Relaxed structures: Hf2V2Si3Ge

Biaxial strain was applied to Hf2V2Si3Ge in the (001) plane. Positive strain is tensile. Indices refer to the conventional cell of the ordered crystal (Pm). The atoms and the rest of the lattice relaxed, so that the only stress is the imposed one.

Hf2V2Si3Ge (Pm), +0.8% biaxial strain in the (001) plane, relaxed in r2SCAN (VASP):
{"group": "Pm", "cell": {"a": 5.085, "b": 3.666, "c": 7.062, "beta": 109.67}, "sites": [["Ge", "1a", 0.388, 0, 0.7794], ["Hf", "1a", 0.8998, 0, 0.4294], ["Hf", "1b", 0.496, 0.5, 0.0746], ["Si", "1a", 0.3526, 0, 0.2959], ["Si", "1b", 0.0095, 0.5, 0.7215], ["Si", "1b", 0.0431, 0.5, 0.2033], ["V", "1a", 0.9362, 0, 0.9426], ["V", "1b", 0.4687, 0.5, 0.5534]]}

Hf2V2Si3Ge (Pm), +0.8% biaxial strain in the (001) plane, relaxed in PBE (GPAW):
{"group": "Pm", "cell": {"a": 5.13, "b": 3.696, "c": 7.114, "beta": 109.81}, "sites": [["Ge", "1a", 0.3905, 0, 0.7785], ["Hf", "1a", 0.9003, 0, 0.4298], ["Hf", "1b", 0.4951, 0.5, 0.0745], ["Si", "1a", 0.3534, 0, 0.2962], ["Si", "1b", 0.0071, 0.5, 0.722], ["Si", "1b", 0.0418, 0.5, 0.2031], ["V", "1a", 0.9351, 0, 0.9423], ["V", "1b", 0.4707, 0.5, 0.5536]]}

Hf2V2Si3Ge (Pm), +1.6% biaxial strain in the (001) plane, relaxed in r2SCAN (VASP):
{"group": "Pm", "cell": {"a": 5.126, "b": 3.695, "c": 7.019, "beta": 109.97}, "sites": [["Ge", "1a", 0.3882, 0, 0.7794], ["Hf", "1a", 0.8992, 0, 0.4286], ["Hf", "1b", 0.4964, 0.5, 0.0754], ["Si", "1a", 0.3518, 0, 0.2958], ["Si", "1b", 0.0093, 0.5, 0.7214], ["Si", "1b", 0.0438, 0.5, 0.2034], ["V", "1a", 0.9359, 0, 0.9416], ["V", "1b", 0.4693, 0.5, 0.5545]]}

Hf2V2Si3Ge (Pm), +1.6% biaxial strain in the (001) plane, relaxed in PBE (GPAW):
{"group": "Pm", "cell": {"a": 5.171, "b": 3.725, "c": 7.069, "beta": 110.13}, "sites": [["Ge", "1a", 0.3907, 0, 0.7784], ["Hf", "1a", 0.8996, 0, 0.429], ["Hf", "1b", 0.4956, 0.5, 0.0753], ["Si", "1a", 0.3526, 0, 0.2961], ["Si", "1b", 0.0068, 0.5, 0.7222], ["Si", "1b", 0.0426, 0.5, 0.2032], ["V", "1a", 0.9347, 0, 0.9414], ["V", "1b", 0.4714, 0.5, 0.5545]]}

Hf2V2Si3Ge (Pm), +2.4% biaxial strain in the (001) plane, relaxed in r2SCAN (VASP):
{"group": "Pm", "cell": {"a": 5.166, "b": 3.724, "c": 6.977, "beta": 110.27}, "sites": [["Ge", "1a", 0.3887, 0, 0.7795], ["Hf", "1a", 0.8987, 0, 0.4278], ["Hf", "1b", 0.4968, 0.5, 0.0761], ["Si", "1a", 0.3512, 0, 0.2958], ["Si", "1b", 0.0087, 0.5, 0.7214], ["Si", "1b", 0.0445, 0.5, 0.2034], ["V", "1a", 0.9357, 0, 0.9406], ["V", "1b", 0.4697, 0.5, 0.5554]]}

Hf2V2Si3Ge (Pm), +2.4% biaxial strain in the (001) plane, relaxed in PBE (GPAW):
{"group": "Pm", "cell": {"a": 5.211, "b": 3.755, "c": 7.025, "beta": 110.46}, "sites": [["Ge", "1a", 0.3912, 0, 0.7783], ["Hf", "1a", 0.8992, 0, 0.4283], ["Hf", "1b", 0.4958, 0.5, 0.0759], ["Si", "1a", 0.352, 0, 0.296], ["Si", "1b", 0.006, 0.5, 0.7224], ["Si", "1b", 0.0432, 0.5, 0.2033], ["V", "1a", 0.9342, 0, 0.9404], ["V", "1b", 0.4723, 0.5, 0.5555]]}

Hf2V2Si3Ge (Pm), +2.4% biaxial strain in the (001) plane, other dimensions held, relaxed in r2SCAN (VASP):
{"group": "Pm", "cell": {"a": 5.166, "b": 3.724, "c": 7.126, "beta": 109.81}, "sites": [["Ge", "1a", 0.3899, 0, 0.7799], ["Hf", "1a", 0.9, 0, 0.4291], ["Hf", "1b", 0.4953, 0.5, 0.0751], ["Si", "1a", 0.3524, 0, 0.2955], ["Si", "1b", 0.0079, 0.5, 0.721], ["Si", "1b", 0.0431, 0.5, 0.2037], ["V", "1a", 0.939, 0, 0.9433], ["V", "1b", 0.4664, 0.5, 0.5525]]}

Hf2V2Si3Ge (Pm), +2.4% biaxial strain in the (001) plane, other dimensions held, relaxed in PBE (GPAW):
{"group": "Pm", "cell": {"a": 5.211, "b": 3.755, "c": 7.18, "beta": 109.94}, "sites": [["Ge", "1a", 0.3922, 0, 0.7788], ["Hf", "1a", 0.9005, 0, 0.4296], ["Hf", "1b", 0.4944, 0.5, 0.0749], ["Si", "1a", 0.3534, 0, 0.2959], ["Si", "1b", 0.0051, 0.5, 0.7217], ["Si", "1b", 0.0418, 0.5, 0.2035], ["V", "1a", 0.9377, 0, 0.943], ["V", "1b", 0.4689, 0.5, 0.5526]]}
